Relaxed structures: IrCo2

In IrCo2, every Ir atom was replaced by Ru or Pd. Each began in the structure of IrCo2, and the atoms and the lattice relaxed within its symmetry.

IrCo2 (I4/mcm), spin-polarized, unstable to distortion according to a learned potential, relaxed in r2SCAN (VASP) (doubtful):
{"group": "I4/mcm", "cell": {"a": 5.683, "c": 5.04}, "sites": [["Co", "8h", 0.1376, 0.3624, 0.5], ["Ir", "4a", 0, 0, 0.25]]}

RuCo2 (I4/mcm), spin-polarized, unstable to distortion according to a learned potential, relaxed in PBEsol (VASP):
{"group": "I4/mcm", "cell": {"a": 5.645, "c": 4.705}, "sites": [["Co", "8h", 0.1366, 0.3634, 0.5], ["Ru", "4a", 0, 0, 0.25]]}

RuCo2 (I4/mcm), spin-polarized, unstable to distortion according to a learned potential, relaxed in r2SCAN (VASP) (doubtful):
{"group": "I4/mcm", "cell": {"a": 5.764, "c": 4.713}, "sites": [["Co", "8h", 0.1355, 0.3645, 0.5], ["Ru", "4a", 0, 0, 0.25]]}
